Computed properties of TiSn2Se6 (C2/m)

The starting structure is that of SnSe2 (P-3m1), with 1/3 of the Sn replaced by Ti in one ordered arrangement.

We optimised the atoms and lattice with plane-wave PBE+D3(BJ) in GPAW, keeping the symmetry.

Computing times, on virtual CPUs of a shared server
Method | k-points | One run
PBE+D3(BJ) (GPAW) | 8×6×8 | 5.4 min on 8 CPUs
One run is the wall time to compute the 9-atom cell from scratch, at fixed geometry with those k-points, plus any analysis of its bands, orbitals and charges, which differs between methods.

The density of states is a broadened average over interpolated bands, and can be 20% or more from the value at the Fermi level itself.

Property | PBE+D3(BJ)
Formation energy (eV/atom) | −0.568
Volume per atom (Å³) | 23.93
Density of states at E_F (states/eV per atom) | 0.26

It has no band gap in PBE+D3(BJ), and the states at the Fermi level are mainly Se p and Ti d.

data_TiSn2Se6
_symmetry_space_group_name_H-M 'C2/m'
_symmetry_Int_Tables_number 12
_cell_length_a 19.833
_cell_length_b 3.725
_cell_length_c 5.831
_cell_angle_alpha 90
_cell_angle_beta 90.71
_cell_angle_gamma 90
loop_
_atom_site_label
_atom_site_fract_x
_atom_site_fract_y
_atom_site_fract_z
Ti1 0 0.5 0
Se1 0.7219 0 0.2736
Se2 0.3968 0 0.2668
Se3 0.0504 0 0.2578
Sn1 0.8348 0 0.0029